Relaxed structures: CaAl4O7

In CaAl4O7, one O atom in 28 (site 1 of 4) was replaced by C or Ge. All runs used one cell of 48 atoms, in which the atoms and the lattice relaxed.

CaAl4O7 (C2/c), relaxed in r2SCAN+D3(BJ):
{"group": "C2/c", "cell": {"a": 12.812, "b": 8.848, "c": 5.434, "beta": 106.48}, "sites": [["Al", "8f", 0.1204, 0.4406, 0.2437], ["Al", "8f", 0.1631, 0.0863, 0.3038], ["Ca", "4e", 0, 0.194, 0.75], ["O", "4e", 0, 0.4676, 0.75], ["O", "8f", 0.1151, 0.0539, 0.5695], ["O", "8f", 0.1186, 0.255, 0.1474], ["O", "8f", 0.1928, 0.4426, 0.5807]]}

C substituting for O (site 1 of 4) in CaAl4O7 (C2/c), 1 in 28, spin-polarized, relaxed in HSE06:
{"group": "C2", "cell": {"a": 14.423, "b": 8.896, "c": 10.863, "beta": 119.64}, "sites": [["Al", "4c", 0.1178, 0.5575, 0.3763], ["Al", "4c", 0.1183, 0.4406, 0.123], ["Al", "4c", 0.1214, 0.5607, 0.8737], ["Al", "4c", 0.137, 0.4384, 0.6353], ["Al", "4c", 0.1583, 0.0872, 0.1319], ["Al", "4c", 0.1585, 0.914, 0.3852], ["Al", "4c", 0.1655, 0.9145, 0.8885], ["Al", "4c", 0.169, 0.0845, 0.6405], ["C", "2b", 0, 0.5217, 0.5], ["Ca", "2a", 0, 0.8061, 0], ["Ca", "2b", 0, 0.8254, 0.5], ["Ca", "4c", 0.0039, 0.1948, 0.7491], ["O", "2a", 0, 0.5317, 0], ["O", "4c", 0.002, 0.4705, 0.7502], ["O", "4c", 0.111, 0.051, 0.4576], ["O", "4c", 0.1127, 0.0526, 0.9528], ["O", "4c", 0.1137, 0.2548, 0.1658], ["O", "4c", 0.1144, 0.9471, 0.2059], ["O", "4c", 0.1145, 0.7447, 0.4172], ["O", "4c", 0.1188, 0.948, 0.7089], ["O", "4c", 0.1196, 0.746, 0.9196], ["O", "4c", 0.1313, 0.254, 0.6807], ["O", "4c", 0.1902, 0.5524, 0.2791], ["O", "4c", 0.1924, 0.4456, 0.0285], ["O", "4c", 0.2006, 0.4435, 0.529], ["O", "4c", 0.201, 0.5553, 0.7875]]}

C substituting for O (site 1 of 4) in CaAl4O7 (C2/c), 1 in 28, spin-polarized, relaxed in PBEsol:
{"group": "C2", "cell": {"a": 14.347, "b": 8.91, "c": 10.839, "beta": 119.16}, "sites": [["Al", "4c", 0.1162, 0.5565, 0.38], ["Al", "4c", 0.1171, 0.4413, 0.1263], ["Al", "4c", 0.1206, 0.5603, 0.8768], ["Al", "4c", 0.1359, 0.439, 0.6378], ["Al", "4c", 0.1578, 0.0879, 0.1312], ["Al", "4c", 0.1578, 0.9133, 0.3843], ["Al", "4c", 0.1652, 0.9142, 0.8878], ["Al", "4c", 0.169, 0.0851, 0.6397], ["C", "2b", 0, 0.5241, 0.5], ["Ca", "2a", 0, 0.8092, 0], ["Ca", "2b", 0, 0.8282, 0.5], ["Ca", "4c", 0.004, 0.1915, 0.7488], ["O", "2a", 0, 0.5346, 0], ["O", "4c", 0.0022, 0.4675, 0.7505], ["O", "4c", 0.1096, 0.052, 0.4563], ["O", "4c", 0.1114, 0.0535, 0.9515], ["O", "4c", 0.1125, 0.2544, 0.1678], ["O", "4c", 0.1129, 0.9462, 0.2044], ["O", "4c", 0.1131, 0.7451, 0.4189], ["O", "4c", 0.1177, 0.9475, 0.7076], ["O", "4c", 0.1188, 0.7466, 0.9215], ["O", "4c", 0.1306, 0.2536, 0.6829], ["O", "4c", 0.1898, 0.5537, 0.2817], ["O", "4c", 0.1923, 0.4447, 0.0309], ["O", "4c", 0.2009, 0.4417, 0.5311], ["O", "4c", 0.201, 0.5565, 0.7897]]}

C substituting for O (site 1 of 4) in CaAl4O7 (C2/c), 1 in 28, spin-polarized, relaxed in r2SCAN:
{"group": "C2", "cell": {"a": 14.411, "b": 8.884, "c": 10.865, "beta": 119.68}, "sites": [["Al", "4c", 0.1178, 0.557, 0.3762], ["Al", "4c", 0.1184, 0.441, 0.1229], ["Al", "4c", 0.1217, 0.5603, 0.8736], ["Al", "4c", 0.1369, 0.4389, 0.6349], ["Al", "4c", 0.158, 0.0875, 0.132], ["Al", "4c", 0.1582, 0.9138, 0.3853], ["Al", "4c", 0.1651, 0.9142, 0.8886], ["Al", "4c", 0.1688, 0.0849, 0.6407], ["C", "2b", 0, 0.5228, 0.5], ["Ca", "2a", 0, 0.8064, 0], ["Ca", "2b", 0, 0.8251, 0.5], ["Ca", "4c", 0.0038, 0.1944, 0.7489], ["O", "2a", 0, 0.5323, 0], ["O", "4c", 0.0021, 0.4697, 0.7503], ["O", "4c", 0.1106, 0.0513, 0.4578], ["O", "4c", 0.1122, 0.0526, 0.9529], ["O", "4c", 0.1136, 0.2552, 0.1665], ["O", "4c", 0.1138, 0.947, 0.206], ["O", "4c", 0.1144, 0.7443, 0.4178], ["O", "4c", 0.1184, 0.948, 0.709], ["O", "4c", 0.1196, 0.7456, 0.9203], ["O", "4c", 0.1313, 0.2545, 0.6816], ["O", "4c", 0.1902, 0.5533, 0.2788], ["O", "4c", 0.1926, 0.4447, 0.0282], ["O", "4c", 0.2007, 0.4425, 0.5287], ["O", "4c", 0.2012, 0.5561, 0.7873]]}

C substituting for O (site 1 of 4) in CaAl4O7 (C2/c), 1 in 28, spin-polarized, relaxed in r2SCAN+D3(BJ):
{"group": "C2", "cell": {"a": 14.382, "b": 8.854, "c": 10.838, "beta": 119.78}, "sites": [["Al", "4c", 0.1182, 0.5569, 0.3761], ["Al", "4c", 0.1185, 0.4411, 0.1228], ["Al", "4c", 0.1217, 0.5602, 0.8736], ["Al", "4c", 0.1371, 0.439, 0.635], ["Al", "4c", 0.1578, 0.0876, 0.1318], ["Al", "4c", 0.158, 0.9138, 0.3852], ["Al", "4c", 0.165, 0.9141, 0.8886], ["Al", "4c", 0.1685, 0.085, 0.6406], ["C", "2b", 0, 0.5226, 0.5], ["Ca", "2a", 0, 0.8058, 0], ["Ca", "2b", 0, 0.8241, 0.5], ["Ca", "4c", 0.0037, 0.1952, 0.7488], ["O", "2a", 0, 0.5328, 0], ["O", "4c", 0.0019, 0.4694, 0.7504], ["O", "4c", 0.1105, 0.0522, 0.4573], ["O", "4c", 0.112, 0.0533, 0.9523], ["O", "4c", 0.1136, 0.2553, 0.1672], ["O", "4c", 0.1139, 0.9463, 0.2056], ["O", "4c", 0.1145, 0.7442, 0.4184], ["O", "4c", 0.1183, 0.947, 0.7086], ["O", "4c", 0.1197, 0.7454, 0.9211], ["O", "4c", 0.1315, 0.2547, 0.6827], ["O", "4c", 0.1903, 0.5542, 0.2785], ["O", "4c", 0.1925, 0.4437, 0.028], ["O", "4c", 0.2007, 0.4415, 0.5283], ["O", "4c", 0.2011, 0.5571, 0.7871]]}

Ge substituting for O (site 1 of 4) in CaAl4O7 (C2/c), 1 in 28, relaxed in HSE06:
{"group": "C2", "cell": {"a": 14.934, "b": 9.03, "c": 10.709, "beta": 120.84}, "sites": [["Al", "4c", 0.119, 0.4346, 0.616], ["Al", "4c", 0.1232, 0.5663, 0.8815], ["Al", "4c", 0.1258, 0.5681, 0.3647], ["Al", "4c", 0.1501, 0.9222, 0.8778], ["Al", "4c", 0.1508, 0.0889, 0.6217], ["Al", "4c", 0.1652, 0.4158, 0.1519], ["Al", "4c", 0.1683, 0.9156, 0.3907], ["Al", "4c", 0.177, 0.0764, 0.1458], ["Ca", "2a", 0, 0.83, 0], ["Ca", "2b", 0, 0.7908, 0.5], ["Ca", "4c", 0.0105, 0.2138, 0.2427], ["Ge", "2a", 0, 0.5112, 0], ["O", "2b", 0, 0.524, 0.5], ["O", "4c", 0.004, 0.4868, 0.2305], ["O", "4c", 0.1074, 0.0588, 0.9535], ["O", "4c", 0.1081, 0.2533, 0.6593], ["O", "4c", 0.111, 0.058, 0.4394], ["O", "4c", 0.1129, 0.9441, 0.695], ["O", "4c", 0.1149, 0.7524, 0.9109], ["O", "4c", 0.1218, 0.7479, 0.4178], ["O", "4c", 0.128, 0.9383, 0.2079], ["O", "4c", 0.1612, 0.2413, 0.2135], ["O", "4c", 0.1858, 0.5445, 0.7767], ["O", "4c", 0.1896, 0.4454, 0.5205], ["O", "4c", 0.2119, 0.5505, 0.2953], ["O", "4c", 0.2127, 0.4487, 0.0324]]}

Ge substituting for O (site 1 of 4) in CaAl4O7 (C2/c), 1 in 28, relaxed in PBEsol:
{"group": "C2", "cell": {"a": 14.895, "b": 9.03, "c": 10.69, "beta": 120.81}, "sites": [["Al", "4c", 0.1189, 0.4351, 0.6177], ["Al", "4c", 0.123, 0.5663, 0.884], ["Al", "4c", 0.1255, 0.5684, 0.3661], ["Al", "4c", 0.1482, 0.9225, 0.8765], ["Al", "4c", 0.1494, 0.0899, 0.6202], ["Al", "4c", 0.1666, 0.4146, 0.1545], ["Al", "4c", 0.1674, 0.9158, 0.3898], ["Al", "4c", 0.1761, 0.0768, 0.1451], ["Ca", "2a", 0, 0.8269, 0], ["Ca", "2b", 0, 0.7903, 0.5], ["Ca", "4c", 0.0102, 0.2157, 0.2416], ["Ge", "2a", 0, 0.5078, 0], ["O", "2b", 0, 0.5265, 0.5], ["O", "4c", 0.0042, 0.4845, 0.2307], ["O", "4c", 0.1057, 0.0617, 0.9515], ["O", "4c", 0.1064, 0.2533, 0.6611], ["O", "4c", 0.1091, 0.0599, 0.4366], ["O", "4c", 0.1124, 0.7532, 0.912], ["O", "4c", 0.1127, 0.9416, 0.6931], ["O", "4c", 0.1204, 0.7486, 0.4191], ["O", "4c", 0.1275, 0.9353, 0.2058], ["O", "4c", 0.1619, 0.2403, 0.2185], ["O", "4c", 0.1858, 0.5467, 0.7782], ["O", "4c", 0.1899, 0.4443, 0.5216], ["O", "4c", 0.2123, 0.5527, 0.2963], ["O", "4c", 0.2137, 0.4469, 0.0331]]}

Ge substituting for O (site 1 of 4) in CaAl4O7 (C2/c), 1 in 28, relaxed in r2SCAN:
{"group": "C2", "cell": {"a": 14.906, "b": 9.015, "c": 10.704, "beta": 120.81}, "sites": [["Al", "4c", 0.119, 0.4351, 0.6162], ["Al", "4c", 0.1232, 0.5659, 0.8818], ["Al", "4c", 0.1259, 0.5678, 0.3651], ["Al", "4c", 0.1496, 0.9225, 0.878], ["Al", "4c", 0.1504, 0.0894, 0.6218], ["Al", "4c", 0.1656, 0.4157, 0.1524], ["Al", "4c", 0.168, 0.9153, 0.3909], ["Al", "4c", 0.1768, 0.077, 0.1464], ["Ca", "2a", 0, 0.8288, 0], ["Ca", "2b", 0, 0.7911, 0.5], ["Ca", "4c", 0.0104, 0.2141, 0.2426], ["Ge", "2a", 0, 0.5087, 0], ["O", "2b", 0, 0.5247, 0.5], ["O", "4c", 0.0041, 0.4861, 0.2312], ["O", "4c", 0.107, 0.0598, 0.9539], ["O", "4c", 0.1076, 0.2537, 0.6603], ["O", "4c", 0.1105, 0.0581, 0.4395], ["O", "4c", 0.1124, 0.9441, 0.6952], ["O", "4c", 0.1144, 0.7524, 0.9116], ["O", "4c", 0.1216, 0.7475, 0.4188], ["O", "4c", 0.1276, 0.9378, 0.208], ["O", "4c", 0.1625, 0.2417, 0.2167], ["O", "4c", 0.1858, 0.5455, 0.7767], ["O", "4c", 0.1897, 0.4443, 0.5204], ["O", "4c", 0.2121, 0.5517, 0.2951], ["O", "4c", 0.213, 0.4479, 0.0322]]}

Ge substituting for O (site 1 of 4) in CaAl4O7 (C2/c), 1 in 28, relaxed in r2SCAN+D3(BJ):
{"group": "C2", "cell": {"a": 14.857, "b": 8.981, "c": 10.666, "beta": 120.83}, "sites": [["Al", "4c", 0.119, 0.4352, 0.6166], ["Al", "4c", 0.1232, 0.5658, 0.8823], ["Al", "4c", 0.1259, 0.5678, 0.3653], ["Al", "4c", 0.1491, 0.9227, 0.8782], ["Al", "4c", 0.1499, 0.0899, 0.6216], ["Al", "4c", 0.1668, 0.4155, 0.1536], ["Al", "4c", 0.1678, 0.9152, 0.3909], ["Al", "4c", 0.1767, 0.0773, 0.1467], ["Ca", "2a", 0, 0.8269, 0], ["Ca", "2b", 0, 0.7909, 0.5], ["Ca", "4c", 0.0104, 0.2152, 0.2421], ["Ge", "2a", 0, 0.5055, 0], ["O", "2b", 0, 0.5253, 0.5], ["O", "4c", 0.0041, 0.4856, 0.2312], ["O", "4c", 0.1067, 0.0611, 0.9538], ["O", "4c", 0.1071, 0.2539, 0.6612], ["O", "4c", 0.1098, 0.0585, 0.4389], ["O", "4c", 0.1129, 0.9432, 0.6953], ["O", "4c", 0.114, 0.7525, 0.9126], ["O", "4c", 0.1213, 0.7475, 0.4195], ["O", "4c", 0.1275, 0.9369, 0.2076], ["O", "4c", 0.1639, 0.2418, 0.2198], ["O", "4c", 0.1857, 0.5465, 0.7768], ["O", "4c", 0.1897, 0.4434, 0.5204], ["O", "4c", 0.2121, 0.5534, 0.295], ["O", "4c", 0.2131, 0.4469, 0.0318]]}
